Relaxed structures: Zn5STe4

In Zn5STe4, every Zn atom was replaced by Mg or Cd. Each began in the structure of Zn5STe4, and the atoms and the lattice relaxed within its symmetry.

Zn5STe4 (I-4), relaxed in PBEsol+D3(BJ) (GPAW):
{"group": "I-4", "cell": {"a": 9.239, "c": 5.844}, "sites": [["S", "2c", 0, 0.5, 0.25], ["Te", "8g", 0.1009, 0.794, 0.7512], ["Zn", "2b", 0, 0, 0.5], ["Zn", "8g", 0.0922, 0.3146, 0.0256]]}

Zn5STe4 (I-4), relaxed in SG4 (VASP):
{"group": "I-4", "cell": {"a": 9.352, "c": 5.917}, "sites": [["S", "2c", 0, 0.5, 0.25], ["Te", "8g", 0.1009, 0.7941, 0.7512], ["Zn", "2b", 0, 0, 0.5], ["Zn", "8g", 0.0922, 0.3151, 0.0258]]}

Zn5STe4 (I-4), relaxed in r2SCAN+rVV10 (our DFT code):
{"group": "I-4", "cell": {"a": 9.383, "c": 5.933}, "sites": [["S", "2c", 0, 0.5, 0.25], ["Te", "8g", 0.1011, 0.7943, 0.751], ["Zn", "2b", 0, 0, 0.5], ["Zn", "8g", 0.0921, 0.3148, 0.0253]]}

Zn5STe4 (I-4), relaxed in LDA (CP2K):
{"group": "I-4", "cell": {"a": 9.291, "c": 5.876}, "sites": [["S", "2c", 0, 0.5, 0.25], ["Te", "8g", 0.1011, 0.7941, 0.7511], ["Zn", "2b", 0, 0, 0.5], ["Zn", "8g", 0.092, 0.3151, 0.0256]]}

Mg5STe4 (I-4), relaxed in PBEsol (our DFT code):
{"group": "I-4", "cell": {"a": 9.913, "c": 6.275}, "sites": [["Mg", "2b", 0, 0, 0.5], ["Mg", "8g", 0.0913, 0.3157, 0.0261], ["S", "2c", 0, 0.5, 0.25], ["Te", "8g", 0.1016, 0.7936, 0.7516]]}

Mg5STe4 (I-4), relaxed in PBEsol+D3(BJ) (GPAW):
{"group": "I-4", "cell": {"a": 9.796, "c": 6.196}, "sites": [["Mg", "2b", 0, 0, 0.5], ["Mg", "8g", 0.0913, 0.3156, 0.0266], ["S", "2c", 0, 0.5, 0.25], ["Te", "8g", 0.1014, 0.7934, 0.752]]}

Mg5STe4 (I-4), relaxed in SG4 (VASP):
{"group": "I-4", "cell": {"a": 9.897, "c": 6.263}, "sites": [["Mg", "2b", 0, 0, 0.5], ["Mg", "8g", 0.0913, 0.3161, 0.0268], ["S", "2c", 0, 0.5, 0.25], ["Te", "8g", 0.1014, 0.7934, 0.752]]}

Mg5STe4 (I-4), relaxed in r2SCAN+rVV10 (our DFT code):
{"group": "I-4", "cell": {"a": 9.917, "c": 6.274}, "sites": [["Mg", "2b", 0, 0, 0.5], ["Mg", "8g", 0.0911, 0.3156, 0.0258], ["S", "2c", 0, 0.5, 0.25], ["Te", "8g", 0.1017, 0.7938, 0.7514]]}

Mg5STe4 (I-4), relaxed in HSE06 (our DFT code):
{"group": "I-4", "cell": {"a": 9.949, "c": 6.297}, "sites": [["Mg", "2b", 0, 0, 0.5], ["Mg", "8g", 0.0912, 0.3156, 0.0255], ["S", "2c", 0, 0.5, 0.25], ["Te", "8g", 0.1017, 0.7939, 0.7514]]}

Mg5STe4 (I-4), relaxed in LDA (CP2K):
{"group": "I-4", "cell": {"a": 9.892, "c": 6.255}, "sites": [["Mg", "2b", 0, 0, 0.5], ["Mg", "8g", 0.0927, 0.3168, 0.0266], ["S", "2c", 0, 0.5, 0.25], ["Te", "8g", 0.1007, 0.7938, 0.7527]]}

Cd5STe4 (I-4), relaxed in r2SCAN (our DFT code):
{"group": "I-4", "cell": {"a": 10.143, "c": 6.417}, "sites": [["Cd", "2b", 0, 0, 0.5], ["Cd", "8g", 0.0928, 0.3128, 0.0231], ["S", "2c", 0, 0.5, 0.25], ["Te", "8g", 0.101, 0.7945, 0.7508]]}

Cd5STe4 (I-4), relaxed in PBEsol (our DFT code):
{"group": "I-4", "cell": {"a": 10.037, "c": 6.353}, "sites": [["Cd", "2b", 0, 0, 0.5], ["Cd", "8g", 0.0928, 0.3128, 0.0233], ["S", "2c", 0, 0.5, 0.25], ["Te", "8g", 0.1009, 0.7944, 0.7509]]}

Cd5STe4 (I-4), relaxed in SG4 (VASP):
{"group": "I-4", "cell": {"a": 10.044, "c": 6.358}, "sites": [["Cd", "2b", 0, 0, 0.5], ["Cd", "8g", 0.093, 0.3128, 0.0235], ["S", "2c", 0, 0.5, 0.25], ["Te", "8g", 0.1007, 0.7943, 0.751]]}

Cd5STe4 (I-4), relaxed in r2SCAN+rVV10 (our DFT code):
{"group": "I-4", "cell": {"a": 10.084, "c": 6.378}, "sites": [["Cd", "2b", 0, 0, 0.5], ["Cd", "8g", 0.0928, 0.3127, 0.0237], ["S", "2c", 0, 0.5, 0.25], ["Te", "8g", 0.1008, 0.7942, 0.7509]]}

Cd5STe4 (I-4), relaxed in LDA (CP2K):
{"group": "I-4", "cell": {"a": 9.981, "c": 6.316}, "sites": [["Cd", "2b", 0, 0, 0.5], ["Cd", "8g", 0.0931, 0.3126, 0.0231], ["S", "2c", 0, 0.5, 0.25], ["Te", "8g", 0.1007, 0.7944, 0.751]]}
